Relaxed structures: CaMnBi2

Shear strain was applied to CaMnBi2 between [110] and [001]. The strain is the decrease of the right angle between them, in hundredths of a radian. Only the atoms relaxed in the strained cells.

CaMnBi2 (P4/nmm), spin-polarized, not the ground state, relaxed in PBE (GPAW):
{"group": "P4/nmm", "origin": 2, "cell": {"a": 4.563, "c": 10.526}, "sites": [["Bi", "2b", 0.25, 0.75, 0.5], ["Bi", "2c", 0.25, 0.25, 0.1566], ["Ca", "2c", 0.25, 0.25, 0.7471], ["Mn", "2a", 0.25, 0.75, 0]]}

CaMnBi2 (P4/nmm), spin-polarized, not the ground state, relaxed in PW91 (SIESTA):
{"group": "P4/nmm", "origin": 2, "cell": {"a": 4.57, "c": 10.608}, "sites": [["Bi", "2b", 0.25, 0.75, 0.5], ["Bi", "2c", 0.25, 0.25, 0.1643], ["Ca", "2c", 0.25, 0.25, 0.744], ["Mn", "2a", 0.25, 0.75, 0]]}

CaMnBi2 (P4/nmm), +1.5% shear strain between [110] and [001], spin-polarized, not the ground state, relaxed in PBE (GPAW):
{"group": "C2/m", "cell": {"a": 6.453, "b": 6.453, "c": 10.53, "beta": 90.86}, "sites": [["Bi", "4h", 0, 0.2493, 0.5], ["Bi", "4i", 0.2498, 0.5, 0.1565], ["Ca", "4i", 0.2487, 0.5, 0.7471], ["Mn", "4g", 0, 0.2461, 0]]}

CaMnBi2 (P4/nmm), +1.5% shear strain between [110] and [001], spin-polarized, not the ground state, relaxed in PW91 (SIESTA):
{"group": "C2/m", "cell": {"a": 6.463, "b": 6.463, "c": 10.607, "beta": 90.86}, "sites": [["Bi", "4h", 0, 0.2493, 0.5], ["Bi", "4i", 0.2483, 0, 0.8357], ["Ca", "4i", 0.2479, 0.5, 0.744], ["Mn", "4g", 0, 0.2486, 0]]}

CaMnBi2 (P4/nmm), +3% shear strain between [110] and [001], spin-polarized, not the ground state, relaxed in PBE (GPAW):
{"group": "C2/m", "cell": {"a": 6.453, "b": 6.453, "c": 10.531, "beta": 91.72}, "sites": [["Bi", "4h", 0, 0.2485, 0.5], ["Bi", "4i", 0.2498, 0.5, 0.1563], ["Ca", "4i", 0.2474, 0.5, 0.7473], ["Mn", "4g", 0, 0.2422, 0]]}

CaMnBi2 (P4/nmm), +3% shear strain between [110] and [001], spin-polarized, not the ground state, relaxed in PW91 (SIESTA):
{"group": "C2/m", "cell": {"a": 6.463, "b": 6.463, "c": 10.607, "beta": 91.72}, "sites": [["Bi", "4h", 0, 0.2486, 0.5], ["Bi", "4i", 0.2466, 0, 0.8357], ["Ca", "4i", 0.2456, 0.5, 0.7442], ["Mn", "4g", 0, 0.2472, 0]]}

CaMnBi2 (P4/nmm), +4.5% shear strain between [110] and [001], spin-polarized, not the ground state, relaxed in PBE (GPAW):
{"group": "C2/m", "cell": {"a": 6.454, "b": 6.453, "c": 10.533, "beta": 92.58}, "sites": [["Bi", "4h", 0, 0.2477, 0.5], ["Bi", "4i", 0.2498, 0.5, 0.1559], ["Ca", "4i", 0.246, 0.5, 0.7476], ["Mn", "4g", 0, 0.2385, 0]]}

CaMnBi2 (P4/nmm), +4.5% shear strain between [110] and [001], spin-polarized, not the ground state, relaxed in PW91 (SIESTA):
{"group": "C2/m", "cell": {"a": 6.464, "b": 6.463, "c": 10.609, "beta": 92.58}, "sites": [["Bi", "4h", 0, 0.2482, 0.5], ["Bi", "4i", 0.245, 0, 0.8358], ["Ca", "4i", 0.2433, 0.5, 0.7446], ["Mn", "4g", 0, 0.2456, 0]]}
